Relaxed structures: InGaO3

In InGaO3, one O atom in 18 (4-fold site) was replaced by S, As or Se. All runs used one cell of 30 atoms, in which the atoms and the lattice relaxed.

InGaO3 (P63/mmc), relaxed in r2SCAN:
{"group": "P6_3/mmc", "cell": {"a": 3.321, "c": 12.045}, "sites": [["Ga", "2d", "1/3", "2/3", 0.75], ["In", "2a", 0, 0, 0], ["O", "2b", 0, 0, 0.25], ["O", "4f", "1/3", "2/3", 0.5875]]}

S substituting for O (4-fold site) in InGaO3 (P63/mmc), 1 in 18, relaxed in r2SCAN:
{"group": "P31m", "cell": {"a": 5.786, "c": 12.397}, "sites": [["Ga", "1a", 0, 0, 0.2745], ["Ga", "2b", "1/3", "2/3", 0.2507], ["Ga", "3c", 0, 0.3323, 0.7446], ["In", "3c", 0, 0.646, 0.9879], ["In", "3c", 0, 0.6608, 0.5027], ["O", "1a", 0, 0, 0.4229], ["O", "2b", "1/3", "2/3", 0.0847], ["O", "2b", "1/3", "2/3", 0.4177], ["O", "3c", 0, 0.3301, 0.9029], ["O", "3c", 0, 0.3303, 0.5879], ["O", "3c", 0, 0.6582, 0.2618], ["O", "3c", 0, 0.6656, 0.7462], ["S", "1a", 0, 0, 0.0941]]}

S substituting for O (4-fold site) in InGaO3 (P63/mmc), 1 in 18, relaxed in PBEsol:
{"group": "P31m", "cell": {"a": 5.793, "c": 12.397}, "sites": [["Ga", "1a", 0, 0, 0.2746], ["Ga", "2b", "1/3", "2/3", 0.2504], ["Ga", "3c", 0, 0.3324, 0.7447], ["In", "3c", 0, 0.646, 0.9882], ["In", "3c", 0, 0.6606, 0.5026], ["O", "1a", 0, 0, 0.4234], ["O", "2b", "1/3", "2/3", 0.0848], ["O", "2b", "1/3", "2/3", 0.4174], ["O", "3c", 0, 0.3297, 0.9033], ["O", "3c", 0, 0.3303, 0.5876], ["O", "3c", 0, 0.6589, 0.2615], ["O", "3c", 0, 0.6657, 0.7464], ["S", "1a", 0, 0, 0.0938]]}

As substituting for O (4-fold site) in InGaO3 (P63/mmc), 1 in 18, spin-polarized, relaxed in r2SCAN:
{"group": "P31m", "cell": {"a": 5.801, "c": 12.561}, "sites": [["As", "1a", 0, 0, 0.0997], ["Ga", "1a", 0, 0, 0.2811], ["Ga", "2b", "1/3", "2/3", 0.2529], ["Ga", "3c", 0, 0.3321, 0.7426], ["In", "3c", 0, 0.6428, 0.9834], ["In", "3c", 0, 0.6593, 0.5046], ["O", "1a", 0, 0, 0.4253], ["O", "2b", "1/3", "2/3", 0.082], ["O", "2b", "1/3", "2/3", 0.4213], ["O", "3c", 0, 0.3287, 0.5883], ["O", "3c", 0, 0.331, 0.8989], ["O", "3c", 0, 0.6479, 0.2649], ["O", "3c", 0, 0.6654, 0.7445]]}

As substituting for O (4-fold site) in InGaO3 (P63/mmc), 1 in 18, spin-polarized, relaxed in PBEsol:
{"group": "P31m", "cell": {"a": 5.808, "c": 12.565}, "sites": [["As", "1a", 0, 0, 0.0996], ["Ga", "1a", 0, 0, 0.2817], ["Ga", "2b", "1/3", "2/3", 0.2517], ["Ga", "3c", 0, 0.3323, 0.7427], ["In", "3c", 0, 0.6426, 0.9837], ["In", "3c", 0, 0.6588, 0.5044], ["O", "1a", 0, 0, 0.4263], ["O", "2b", "1/3", "2/3", 0.0827], ["O", "2b", "1/3", "2/3", 0.4207], ["O", "3c", 0, 0.3287, 0.588], ["O", "3c", 0, 0.3307, 0.8993], ["O", "3c", 0, 0.6496, 0.2643], ["O", "3c", 0, 0.6656, 0.7449]]}

Se substituting for O (4-fold site) in InGaO3 (P63/mmc), 1 in 18, relaxed in r2SCAN:
{"group": "P31m", "cell": {"a": 5.8, "c": 12.499}, "sites": [["Ga", "1a", 0, 0, 0.2804], ["Ga", "2b", "1/3", "2/3", 0.2511], ["Ga", "3c", 0, 0.3318, 0.7434], ["In", "3c", 0, 0.6404, 0.9849], ["In", "3c", 0, 0.6593, 0.504], ["O", "1a", 0, 0, 0.4258], ["O", "2b", "1/3", "2/3", 0.0832], ["O", "2b", "1/3", "2/3", 0.4196], ["O", "3c", 0, 0.3284, 0.9003], ["O", "3c", 0, 0.3293, 0.5881], ["O", "3c", 0, 0.655, 0.2643], ["O", "3c", 0, 0.6651, 0.745], ["Se", "1a", 0, 0, 0.096]]}

Se substituting for O (4-fold site) in InGaO3 (P63/mmc), 1 in 18, relaxed in PBEsol:
{"group": "P31m", "cell": {"a": 5.807, "c": 12.501}, "sites": [["Ga", "1a", 0, 0, 0.2808], ["Ga", "2b", "1/3", "2/3", 0.2505], ["Ga", "3c", 0, 0.332, 0.7434], ["In", "3c", 0, 0.6402, 0.9851], ["In", "3c", 0, 0.659, 0.5039], ["O", "1a", 0, 0, 0.4265], ["O", "2b", "1/3", "2/3", 0.0835], ["O", "2b", "1/3", "2/3", 0.4192], ["O", "3c", 0, 0.328, 0.9007], ["O", "3c", 0, 0.3294, 0.5878], ["O", "3c", 0, 0.656, 0.264], ["O", "3c", 0, 0.6652, 0.7452], ["Se", "1a", 0, 0, 0.0958]]}
